Relaxed structures: TiSnS2Se2

A uniaxial stress strained TiSnS2Se2 along [100]. Positive strain is tensile. Indices refer to the conventional cell of the ordered crystal (Cm). The atoms and the rest of the lattice relaxed, so that the only stress is the imposed one.

TiSnS2Se2 (Cm), relaxed in PBE (VASP):
{"group": "Cm", "cell": {"a": 12.711, "b": 7.643, "c": 7.13, "beta": 122.79}, "sites": [["S", "2a", 0.1032, 0.5, 0.8494], ["S", "2a", 0.1412, 0, 0.3939], ["S", "4b", 0.3746, 0.2243, 0.3727], ["Se", "2a", 0.114, 0.5, 0.3383], ["Se", "2a", 0.1231, 0, 0.8834], ["Se", "4b", 0.3845, 0.2413, 0.8832], ["Sn", "4b", 0.1317, 0.2546, 0.6259], ["Ti", "2a", 0.3647, 0, 0.1451], ["Ti", "2a", 0.3724, 0, 0.6262]]}

TiSnS2Se2 (Cm), -1.2% uniaxial strain along [100], relaxed in PBE (VASP):
{"group": "Cm", "cell": {"a": 12.559, "b": 7.682, "c": 7.129, "beta": 122.65}, "sites": [["S", "2a", 0.1051, 0.5, 0.8499], ["S", "2a", 0.1399, 0, 0.3931], ["S", "4b", 0.3736, 0.2236, 0.3725], ["Se", "2a", 0.1164, 0.5, 0.3398], ["Se", "2a", 0.1215, 0, 0.8815], ["Se", "4b", 0.3857, 0.24, 0.8847], ["Sn", "4b", 0.1305, 0.2545, 0.6237], ["Ti", "2a", 0.3645, 0, 0.1454], ["Ti", "2a", 0.3732, 0, 0.6289]]}

TiSnS2Se2 (Cm), -2.4% uniaxial strain along [100], relaxed in PBE (VASP):
{"group": "Cm", "cell": {"a": 12.407, "b": 7.727, "c": 7.129, "beta": 122.54}, "sites": [["S", "2a", 0.1068, 0.5, 0.8503], ["S", "2a", 0.1384, 0, 0.3926], ["S", "4b", 0.3723, 0.2227, 0.3718], ["Se", "2a", 0.1188, 0.5, 0.3417], ["Se", "2a", 0.1199, 0, 0.8795], ["Se", "4b", 0.3873, 0.2385, 0.8861], ["Sn", "4b", 0.1295, 0.2545, 0.6221], ["Ti", "2a", 0.3644, 0, 0.1454], ["Ti", "2a", 0.3735, 0, 0.6303]]}

TiSnS2Se2 (Cm), -3.6% uniaxial strain along [100], relaxed in PBE (VASP):
{"group": "Cm", "cell": {"a": 12.255, "b": 7.777, "c": 7.129, "beta": 122.44}, "sites": [["S", "2a", 0.1088, 0.5, 0.8507], ["S", "2a", 0.137, 0, 0.3922], ["S", "4b", 0.3709, 0.2216, 0.3713], ["Se", "2a", 0.118, 0, 0.8771], ["Se", "2a", 0.121, 0.5, 0.3434], ["Se", "4b", 0.3888, 0.2368, 0.8878], ["Sn", "4b", 0.1288, 0.2546, 0.6205], ["Ti", "2a", 0.364, 0, 0.1453], ["Ti", "2a", 0.3742, 0, 0.6319]]}

TiSnS2Se2 (Cm), -3.6% uniaxial strain along [100], other dimensions held, relaxed in PBE (VASP):
{"group": "Cm", "cell": {"a": 12.254, "b": 7.644, "c": 7.055, "beta": 121.84}, "sites": [["S", "2a", 0.1074, 0.5, 0.8528], ["S", "2a", 0.1379, 0, 0.3891], ["S", "4b", 0.372, 0.226, 0.3722], ["Se", "2a", 0.1196, 0, 0.8831], ["Se", "2a", 0.1204, 0.5, 0.3391], ["Se", "4b", 0.3873, 0.2419, 0.8861], ["Sn", "4b", 0.1285, 0.2542, 0.6205], ["Ti", "2a", 0.3651, 0, 0.1457], ["Ti", "2a", 0.374, 0, 0.6326]]}
